Relaxed structures: Pb2ZrTiO6

Biaxial strain was applied to Pb2ZrTiO6 in the (001) plane. Positive strain is tensile. Indices refer to the conventional cell of the ordered crystal (Pmm2). On the tetragonal axes of the simpler crystal in which Ti and Zr aren't told apart, (001) is of the type {001}. The atoms and the rest of the lattice relaxed, so that the only stress is the imposed one.

Pb2ZrTiO6 (Pmm2), +1.5% biaxial strain in the (001) plane, relaxed in PBEsol (VASP) (doubtful: the cells may differ in a second way, such as a distortion that only some of them made, so their differences needn't come from the stated change):
{"group": "Pm", "cell": {"a": 4.072, "b": 8.06, "c": 4.159, "beta": 91.52}, "sites": [["O", "1a", 0.4709, 0, 0.0288], ["O", "1a", 0.994, 0, 0.5692], ["O", "1b", 0.4765, 0.5, 0.0531], ["O", "1b", 0.9801, 0.5, 0.5561], ["O", "2c", 0.473, 0.2625, 0.559], ["Pb", "2c", 0.0518, 0.2601, 0.9477], ["Ti", "1b", 0.5264, 0.5, 0.4861], ["Zr", "1a", 0.5026, 0, 0.5074]]}

Pb2ZrTiO6 (Pmm2), +3% biaxial strain in the (001) plane, relaxed in PBEsol (VASP) (doubtful: the cells may differ in a second way, such as a distortion that only some of them made, so their differences needn't come from the stated change):
{"group": "Pm", "cell": {"a": 4.071, "b": 8.179, "c": 4.133, "beta": 91.6}, "sites": [["O", "1a", 0.0431, 0, 0.4649], ["O", "1a", 0.5478, 0, 0.9693], ["O", "1b", 0.0277, 0.5, 0.4532], ["O", "1b", 0.5532, 0.5, 0.9924], ["O", "2c", 0.5484, 0.2375, 0.4654], ["Pb", "2c", 0.9656, 0.2396, 0.0729], ["Ti", "1a", 0.4956, 0, 0.5325], ["Zr", "1b", 0.5185, 0.5, 0.5109]]}

Pb2ZrTiO6 (Pmm2), +4.5% biaxial strain in the (001) plane, relaxed in PBEsol (VASP) (doubtful: the cells may differ in a second way, such as a distortion that only some of them made, so their differences needn't come from the stated change):
{"group": "Pm", "cell": {"a": 3.981, "b": 8.298, "c": 4.192, "beta": 90.54}, "sites": [["O", "1a", 0.0266, 0, 0.4535], ["O", "1a", 0.5281, 0, 0.9581], ["O", "1b", 0.0233, 0.5, 0.4361], ["O", "1b", 0.5284, 0.5, 0.991], ["O", "2c", 0.5283, 0.238, 0.4589], ["Pb", "2c", 0.0071, 0.2399, 0.0921], ["Ti", "1a", 0.5142, 0, 0.537], ["Zr", "1b", 0.5224, 0.5, 0.5222]]}

Pb2ZrTiO6 (Pmm2), +4.5% biaxial strain in the (001) plane, other dimensions held, relaxed in PBEsol (VASP) (doubtful: the cells may differ in a second way, such as a distortion that only some of them made, so their differences needn't come from the stated change):
{"group": "Pm", "cell": {"a": 4.192, "b": 8.298, "c": 4.264, "beta": 90.01}, "sites": [["O", "1a", 0.4681, 0, 0.0388], ["O", "1a", 0.9916, 0, 0.5715], ["O", "1b", 0.4778, 0.5, 0.0707], ["O", "1b", 0.9708, 0.5, 0.5635], ["O", "2c", 0.4766, 0.2622, 0.5638], ["Pb", "2c", 0.0525, 0.2598, 0.9254], ["Ti", "1b", 0.5308, 0.5, 0.4847], ["Zr", "1a", 0.5028, 0, 0.5063]]}
